Relaxed structures: Ca2Pd3Sb4

One point defect at a time was put into Ca2Pd3Sb4: Sb-on-Pd antisite (site 3 of 3); Sb vacancy (next to 2 Pd). The perfect cell has 36 atoms. Its lattice was held, and the atoms relaxed.

A neutral Sb-on-Pd antisite (site 3 of 3) in Ca2Pd3Sb4 (I4/mmm), 36-atom cell, relaxed in r2SCAN:
36
Lattice="4.5142 4.5142 0 -4.5142 4.5142 0 -2.2571 2.2571 20.7934" pbc="T T T"
Pd 0 2.257 0.052
Pd -2.257 4.514 0.052
Pd 2.257 4.514 0.052
Pd 0 6.771 0.052
Sb -2.257 2.257 1.595
Sb -2.257 6.771 1.599
Ca -4.514 4.514 2.347
Ca 0 4.514 2.34
Sb 0.001 2.254 4.879
Sb -2.26 4.516 4.879
Sb 2.26 4.513 4.879
Sb -0.001 6.774 4.879
Pd -2.257 2.257 6.317
Pd -2.257 6.771 6.321
Ca -4.514 4.514 7.687
Ca 0 4.514 7.672
Sb -2.257 2.257 8.892
Sb -2.257 6.771 8.894
Pd -0.001 2.403 10.29
Pd -2.111 4.513 10.29
Pd 2.111 4.515 10.29
Pd 0.001 6.625 10.29
Sb -4.514 4.514 11.358
Sb 0 4.514 11.913
Ca -2.257 2.257 12.924
Ca -2.257 6.771 12.923
Sb -4.514 4.514 14.206
Pd 0 4.514 14.486
Sb -2.134 4.514 16.123
Sb 0 6.648 16.123
Sb -4.514 6.894 16.123
Sb -2.38 9.029 16.123
Ca -2.257 2.257 18.622
Ca -2.257 6.771 18.623
Sb -4.514 4.514 19.303
Sb 0 4.514 19.297

A neutral Sb-on-Pd antisite (site 3 of 3) in Ca2Pd3Sb4 (I4/mmm), 36-atom cell, relaxed in PBEsol:
36
Lattice="4.4722 4.4722 0 -4.4722 4.4722 0 -2.2361 2.2361 20.4414" pbc="T T T"
Pd 0 2.236 0.05
Pd -2.236 4.472 0.05
Pd 2.236 4.472 0.05
Pd 0 6.708 0.05
Sb -2.236 2.236 1.612
Sb -2.236 6.708 1.612
Ca -4.472 4.472 2.259
Ca 0 4.472 2.255
Sb 0.002 2.234 4.726
Sb -2.238 4.474 4.726
Sb 2.238 4.47 4.726
Sb -0.002 6.71 4.726
Pd -2.236 2.236 6.176
Pd -2.236 6.708 6.182
Ca -4.472 4.472 7.526
Ca 0 4.472 7.517
Sb -2.236 2.236 8.727
Sb -2.236 6.708 8.731
Pd -0.001 2.394 10.12
Pd -2.078 4.471 10.12
Pd 2.078 4.473 10.12
Pd 0.001 6.55 10.12
Sb -4.472 4.472 11.151
Sb 0 4.472 11.754
Ca -2.236 2.236 12.727
Ca -2.236 6.708 12.725
Sb -4.472 4.472 13.983
Pd 0 4.472 14.304
Sb -2.138 4.472 15.923
Sb 0 6.61 15.923
Sb -4.472 6.807 15.923
Sb -2.335 8.944 15.923
Ca -2.236 2.236 18.349
Ca -2.236 6.708 18.351
Sb -4.472 4.472 18.932
Sb 0 4.472 18.915

A neutral Sb vacancy (next to 2 Pd) in Ca2Pd3Sb4 (I4/mmm), 36-atom cell, relaxed in r2SCAN:
35
Lattice="4.5142 4.5142 0 -4.5142 4.5142 0 -2.2571 2.2571 20.7934" pbc="T T T"
Pd 0 2.257 0.09
Pd -2.257 4.514 0.066
Pd 2.257 4.514 0.066
Pd 0 6.771 0.053
Sb -2.242 6.771 1.616
Sb 2.242 6.772 1.616
Ca -4.514 4.52 2.425
Ca 0 4.509 2.425
Sb 0 2.257 4.869
Sb -2.257 4.514 5.021
Sb 2.257 4.514 5.021
Pd -2.234 6.771 6.36
Pd 2.234 6.771 6.36
Ca 0 4.53 7.616
Ca 0 9.012 7.616
Sb -2.228 6.771 8.921
Sb 2.228 6.772 8.921
Pd 0 2.257 10.278
Pd -2.257 4.514 10.36
Pd 2.257 4.514 10.357
Pd 0 6.771 10.397
Sb -4.515 4.543 11.774
Sb 0.001 4.486 11.774
Ca -2.255 6.771 13.012
Ca 2.255 6.771 13.012
Pd -4.515 4.516 14.378
Pd 0 4.512 14.378
Sb -2.257 4.514 15.845
Sb 0 6.771 15.848
Sb -2.257 9.028 15.846
Sb -4.514 6.771 15.852
Ca -2.257 6.773 18.508
Ca 2.257 6.769 18.508
Sb -4.51 4.514 19.32
Sb -0.004 4.514 19.32

A neutral Sb vacancy (next to 2 Pd) in Ca2Pd3Sb4 (I4/mmm), 36-atom cell, relaxed in PBEsol:
35
Lattice="4.4722 4.4722 0 -4.4722 4.4722 0 -2.2361 2.2361 20.4414" pbc="T T T"
Pd 0 2.236 0.079
Pd -2.236 4.472 0.063
Pd 2.236 4.472 0.063
Pd 0 6.708 0.063
Sb -2.235 2.236 1.628
Sb -2.237 6.708 1.628
Ca 0 4.49 2.338
Ca 0 8.927 2.338
Sb 0 2.236 4.727
Sb -2.236 4.472 4.861
Sb 2.236 4.472 4.86
Pd -2.191 6.709 6.202
Pd 2.191 6.708 6.202
Ca 0 4.485 7.476
Ca 0 8.932 7.476
Sb -2.205 6.708 8.749
Sb 2.205 6.709 8.749
Pd 0 2.236 10.096
Pd -2.236 4.472 10.18
Pd 2.236 4.472 10.177
Pd 0 6.708 10.223
Sb 0.001 4.44 11.589
Sb -4.473 4.504 11.589
Ca -2.231 6.708 12.808
Ca 2.231 6.708 12.808
Pd -4.473 4.474 14.168
Pd 0.001 4.47 14.168
Sb -2.236 4.472 15.642
Sb 0 6.708 15.649
Sb -2.236 8.944 15.646
Sb -4.472 6.708 15.653
Ca -2.237 2.237 18.239
Ca -2.235 6.707 18.239
Sb -4.473 4.472 18.952
Sb 0.001 4.472 18.952
